Crystal record: Ru8SiGe3 (P-6m2)

Ru8SiGe3 was modelled from Co8SiGe3 (P-6m2; itself made from Co2Ge by substitution) by replacing Co by Ru.

How was it computed?
PBE: plane-wave DFT (VASP), gave the structure
SevenNet-0: machine-learned potential, relaxed for itself
r2SCAN: meta-GGA DFT (VASP), at the PBE geometry

Computing times, on virtual CPUs of a shared server
Method | k-points | Work | Runs | Total CPU time
PBE (VASP) | 9×9×3 | 4 cells of 12 atoms, relaxed | 18 | 5.3 h
r2SCAN (VASP) | 9×9×3 | 4 cells of 12 atoms, fixed geometry | 13 | 1.8 h
SevenNet-0 | n/a | 4 cells of 12 atoms, relaxed, some with phonons and elastic constants | 58 | 0.5 min
This crystal was computed as one of a series. A total includes any relaxation, mostly from another method's geometry, and further runs for band edges, spin states, other properties or references, whose cells and meshes can differ.

A machine-learned potential finds that this structure, once disturbed, distorts and gains at least 173 meV per atom. The density of states is a broadened average over interpolated bands, and can be 20% or more from the value at the Fermi level itself. The spins were started parallel, and another order may lie lower. A review of the runs doubts the density of states, as the average over energy may be far from the value at the Fermi level itself, and can even change the other way.

Where are the atoms?
The crystal is hexagonal (P-6m2). Its primitive cell in extended XYZ format, in Å:
12
Lattice="4.2819 0 0 -2.1409 3.7082 0 0 0 10.6435" pbc="T T T"
Si 0 0 0
Ru 0 2.472 0
Ru 2.141 1.236 1.268
Ru 2.141 1.236 9.375
Ru 0 0 2.484
Ru 0 2.472 5.322
Ru 2.141 1.236 6.697
Ru 2.141 1.236 3.946
Ru 0 0 8.16
Ge 0 2.472 2.734
Ge 0 0 5.322
Ge 0 2.472 7.909

What does the calculation predict?
Property | PBE | SevenNet-0 | r2SCAN
Formation energy (eV/atom) | 0.037 | −0.152 | n/a
Spin moment per atom (μB) | 0.27 | n/a | 0.44
Volume per atom (Å³) | 14.08 | 14.05 | n/a
Density of states within 0.4 eV of E_F (states/eV per atom) | 1.21 | n/a | 0.94

It has no band gap in PBE, and the states at the Fermi level are mainly Ru d.

What is known of its stability?
At 0 K, SevenNet-0 finds it unstable against strain. In PBE it is unstable against its elements.